Relaxed structures: Co2RuNi2Al5

A uniaxial stress strained Co2RuNi2Al5 along [001]. Positive strain is tensile. The atoms and the rest of the lattice relaxed, so that the only stress is the imposed one.

Co2RuNi2Al5 (P4mm), spin-polarized, relaxed in N12 (VASP):
{"group": "P4mm", "cell": {"a": 2.886, "c": 14.139}, "sites": [["Al", "1b", 0.5, 0.5, 0.1005], ["Al", "1b", 0.5, 0.5, 0.2985], ["Al", "1b", 0.5, 0.5, 0.4936], ["Al", "1b", 0.5, 0.5, 0.6928], ["Al", "1b", 0.5, 0.5, 0.904], ["Co", "1a", 0, 0, 0.0038], ["Co", "1a", 0, 0, 0.396], ["Ni", "1a", 0, 0, 0.1997], ["Ni", "1a", 0, 0, 0.592], ["Ru", "1a", 0, 0, 0.7974]]}

Co2RuNi2Al5 (P4mm), -1.5% uniaxial strain along [001], spin-polarized, relaxed in PBEsol (VASP):
{"group": "P4mm", "cell": {"a": 2.924, "c": 13.812}, "sites": [["Al", "1b", 0.5, 0.5, 0.0999], ["Al", "1b", 0.5, 0.5, 0.299], ["Al", "1b", 0.5, 0.5, 0.4933], ["Al", "1b", 0.5, 0.5, 0.6942], ["Al", "1b", 0.5, 0.5, 0.9025], ["Co", "1a", 0, 0, 0.0053], ["Co", "1a", 0, 0, 0.3957], ["Ni", "1a", 0, 0, 0.2003], ["Ni", "1a", 0, 0, 0.5909], ["Ru", "1a", 0, 0, 0.7972]]}

Co2RuNi2Al5 (P4mm), -1.5% uniaxial strain along [001], spin-polarized, relaxed in N12 (VASP):
{"group": "P4mm", "cell": {"a": 2.9, "c": 13.926}, "sites": [["Al", "1b", 0.5, 0.5, 0.1005], ["Al", "1b", 0.5, 0.5, 0.2985], ["Al", "1b", 0.5, 0.5, 0.4937], ["Al", "1b", 0.5, 0.5, 0.6933], ["Al", "1b", 0.5, 0.5, 0.9034], ["Co", "1a", 0, 0, 0.004], ["Co", "1a", 0, 0, 0.3959], ["Ni", "1a", 0, 0, 0.1998], ["Ni", "1a", 0, 0, 0.5917], ["Ru", "1a", 0, 0, 0.7974]]}

Co2RuNi2Al5 (P4mm), -3% uniaxial strain along [001], spin-polarized, relaxed in PBEsol (VASP):
{"group": "P4mm", "cell": {"a": 2.937, "c": 13.602}, "sites": [["Al", "1b", 0.5, 0.5, 0.0999], ["Al", "1b", 0.5, 0.5, 0.2989], ["Al", "1b", 0.5, 0.5, 0.4935], ["Al", "1b", 0.5, 0.5, 0.6943], ["Al", "1b", 0.5, 0.5, 0.9022], ["Co", "1a", 0, 0, 0.0054], ["Co", "1a", 0, 0, 0.3958], ["Ni", "1a", 0, 0, 0.2003], ["Ni", "1a", 0, 0, 0.5908], ["Ru", "1a", 0, 0, 0.7971]]}

Co2RuNi2Al5 (P4mm), -3% uniaxial strain along [001], spin-polarized, relaxed in N12 (VASP):
{"group": "P4mm", "cell": {"a": 2.912, "c": 13.714}, "sites": [["Al", "1b", 0.5, 0.5, 0.1005], ["Al", "1b", 0.5, 0.5, 0.2985], ["Al", "1b", 0.5, 0.5, 0.4938], ["Al", "1b", 0.5, 0.5, 0.6937], ["Al", "1b", 0.5, 0.5, 0.903], ["Co", "1a", 0, 0, 0.0041], ["Co", "1a", 0, 0, 0.3959], ["Ni", "1a", 0, 0, 0.2], ["Ni", "1a", 0, 0, 0.5916], ["Ru", "1a", 0, 0, 0.7973]]}

Co2RuNi2Al5 (P4mm), -4.5% uniaxial strain along [001], other dimensions held, spin-polarized, relaxed in PBEsol (VASP):
{"group": "P4mm", "cell": {"a": 2.911, "c": 13.391}, "sites": [["Al", "1b", 0.5, 0.5, 0.1002], ["Al", "1b", 0.5, 0.5, 0.2988], ["Al", "1b", 0.5, 0.5, 0.4934], ["Al", "1b", 0.5, 0.5, 0.6938], ["Al", "1b", 0.5, 0.5, 0.9026], ["Co", "1a", 0, 0, 0.0055], ["Co", "1a", 0, 0, 0.3957], ["Ni", "1a", 0, 0, 0.2004], ["Ni", "1a", 0, 0, 0.5906], ["Ru", "1a", 0, 0, 0.7971]]}

Co2RuNi2Al5 (P4mm), -4.5% uniaxial strain along [001], other dimensions held, spin-polarized, relaxed in N12 (VASP):
{"group": "P4mm", "cell": {"a": 2.886, "c": 13.502}, "sites": [["Al", "1b", 0.5, 0.5, 0.1007], ["Al", "1b", 0.5, 0.5, 0.2984], ["Al", "1b", 0.5, 0.5, 0.4937], ["Al", "1b", 0.5, 0.5, 0.6931], ["Al", "1b", 0.5, 0.5, 0.9035], ["Co", "1a", 0, 0, 0.0044], ["Co", "1a", 0, 0, 0.3958], ["Ni", "1a", 0, 0, 0.2], ["Ni", "1a", 0, 0, 0.5913], ["Ru", "1a", 0, 0, 0.7973]]}
